Relaxed structures: Ag4Cu3Al

The amount of Cd in Ag4Cu3Al was varied, by putting it in place of one Ag atom (next to 10 Ag and 2 Cu) in cells of 32, 16 and 8 atoms. In each cell the atoms and the lattice relaxed.

Ag4Cu3Al (Pmm2), relaxed in r2SCAN+D4 (VASP):
{"group": "Pmm2", "cell": {"a": 2.835, "b": 8.814, "c": 4.701}, "sites": [["Ag", "1b", 0, 0.5, 0.6512], ["Ag", "1d", 0.5, 0.5, 0.1588], ["Ag", "2g", 0, 0.235, 0.9998], ["Al", "1a", 0, 0, 0.3678], ["Cu", "1c", 0.5, 0, 0.8258], ["Cu", "2h", 0.5, 0.2359, 0.4984]]}

Cd substituting for Ag (next to 10 Ag and 2 Cu) in Ag4Cu3Al (Pmm2), 6.25% Cd, relaxed in PBEsol (VASP):
{"group": "Amm2", "cell": {"a": 8.78, "b": 11.308, "c": 9.415}, "sites": [["Ag", "2b", 0.5, 0, 0.5448], ["Ag", "4e", 0.5, 0.1253, 0.7971], ["Ag", "4e", 0.5, 0.1256, 0.2994], ["Ag", "4e", 0.5, 0.2496, 0.545], ["Ag", "8f", 0.2338, 0.1257, 0.1257], ["Ag", "8f", 0.2352, 0.1248, 0.624], ["Al", "4d", 0, 0.1249, 0.9434], ["Al", "4d", 0, 0.1251, 0.4425], ["Cd", "2b", 0.5, 0, 0.0449], ["Cu", "2a", 0, 0, 0.2145], ["Cu", "2a", 0, 0, 0.7132], ["Cu", "4c", 0.2358, 0, 0.874], ["Cu", "4c", 0.2377, 0, 0.3753], ["Cu", "4d", 0, 0.2485, 0.7146], ["Cu", "8f", 0.2376, 0.2493, 0.8753]]}

Cd substituting for Ag (next to 10 Ag and 2 Cu) in Ag4Cu3Al (Pmm2), 12.5% Cd, relaxed in PBEsol (VASP):
16
Lattice="-2.8188 0 -4.7291 2.8188 0 -4.7291 0 -8.8152 0" pbc="T T T"
Al -0.003 0 -7.742
Cu 1.409 -6.735 -7.084
Cu 1.409 -2.08 -7.084
Ag 0.001 -4.408 -6.364
Cu -1.409 0 -5.582
Cu 1.409 0 -5.578
Ag 0.004 -6.753 -4.729
Ag 2.815 -6.753 -4.729
Ag 0.004 -2.062 -4.729
Ag 2.815 -2.062 -4.729
Cd -1.409 -4.408 -3.969
Ag 1.409 -4.408 -3.968
Al 0.003 0 -3.013
Cu 1.409 -6.72 -2.366
Cu 1.409 -2.095 -2.366
Ag -0.001 -4.408 -1.634

Cd substituting for Ag (next to 10 Ag and 2 Cu) in Ag4Cu3Al (Pmm2), 25% Cd, relaxed in PBEsol (VASP):
8
Lattice="-2.8573 0 0 0 0 -4.7271 0 -8.8185 0" pbc="T T T"
Ag 0 -6.773 -4.725
Ag 0 -2.046 -4.725
Cd -1.429 -4.409 -3.992
Al 0 0 -2.988
Cu -1.429 -6.746 -2.353
Cu -1.429 -2.073 -2.353
Ag 0 -4.409 -1.657
Cu -1.429 0 -0.843

Cd substituting for Ag (next to 10 Ag and 2 Cu) in Ag4Cu3Al (Pmm2), 25% Cd, relaxed in r2SCAN+D4 (VASP):
8
Lattice="-2.8617 0 0 0 0 -4.7463 0 -8.8573 0" pbc="T T T"
Ag 0 -6.805 -4.745
Ag 0 -2.052 -4.745
Cd -1.431 -4.429 -4.004
Al 0 0 -2.995
Cu -1.431 -6.794 -2.367
Cu -1.431 -2.064 -2.367
Ag 0 -4.429 -1.662
Cu -1.431 0 -0.846
